Relaxed structures: Sn5S7Se3

The amount of As in Sn5S7Se3 was varied, by putting it in place of one S atom (site 6 of 7) in cells of 45 and 15 atoms. In each cell the atoms and the lattice relaxed.

Sn5S7Se3 (P3m1), relaxed in PBE+D3(BJ) (VASP):
{"group": "P3m1", "cell": {"a": 3.72, "c": 29.318}, "sites": [["S", "1a", 0, 0, 0.7512], ["S", "1a", 0, 0, 0.9462], ["S", "1c", "2/3", "1/3", 0.0458], ["S", "1c", "2/3", "1/3", 0.2496], ["S", "1c", "2/3", "1/3", 0.453], ["S", "1c", "2/3", "1/3", 0.6562], ["S", "1c", "2/3", "1/3", 0.8508], ["Se", "1a", 0, 0, 0.144], ["Se", "1a", 0, 0, 0.3474], ["Se", "1a", 0, 0, 0.5507], ["Sn", "1b", "1/3", "2/3", 0.1994], ["Sn", "1b", "1/3", "2/3", 0.4028], ["Sn", "1b", "1/3", "2/3", 0.6061], ["Sn", "1b", "1/3", "2/3", 0.8009], ["Sn", "1b", "1/3", "2/3", 0.9958]]}

As substituting for S (site 6 of 7) in Sn5S7Se3 (P3m1), 4.76% As, spin-polarized, relaxed in PBE+D3(BJ) (VASP):
{"group": "P31m", "cell": {"a": 6.488, "c": 28.605}, "sites": [["As", "1a", 0, 0, 0.859], ["S", "1a", 0, 0, 0.0412], ["S", "1a", 0, 0, 0.2483], ["S", "1a", 0, 0, 0.4549], ["S", "1a", 0, 0, 0.661], ["S", "2b", "1/3", "2/3", 0.0406], ["S", "2b", "1/3", "2/3", 0.2483], ["S", "2b", "1/3", "2/3", 0.4548], ["S", "2b", "1/3", "2/3", 0.6611], ["S", "2b", "1/3", "2/3", 0.8548], ["S", "3c", 0, 0.3293, 0.9388], ["S", "3c", 0, 0.3364, 0.7531], ["Se", "3c", 0, 0.3333, 0.3472], ["Se", "3c", 0, 0.3335, 0.1407], ["Se", "3c", 0, 0.3335, 0.5535], ["Sn", "3c", 0, 0.6601, 0.8046], ["Sn", "3c", 0, 0.6665, 0.1971], ["Sn", "3c", 0, 0.6667, 0.4037], ["Sn", "3c", 0, 0.6669, 0.6101], ["Sn", "3c", 0, 0.6683, 0.9899]]}

As substituting for S (site 6 of 7) in Sn5S7Se3 (P3m1), 14.3% As, relaxed in PBE+D3(BJ) (VASP):
15
Lattice="3.7056 0 0 -1.8528 3.2092 0 0 0 29.8221" pbc="T T T"
Sn 0 2.139 0.023
S 1.853 1.07 1.491
Se 0 0 4.39
Sn 0 2.139 6.018
S 1.853 1.07 7.494
Se 0 0 10.368
Sn 0 2.139 11.996
S 1.853 1.07 13.473
Se 0 0 16.348
Sn 0 2.139 17.976
S 1.853 1.07 19.451
S 0 0 22.179
Sn 0 2.139 23.671
As 1.853 1.07 25.506
S 0 0 28.371
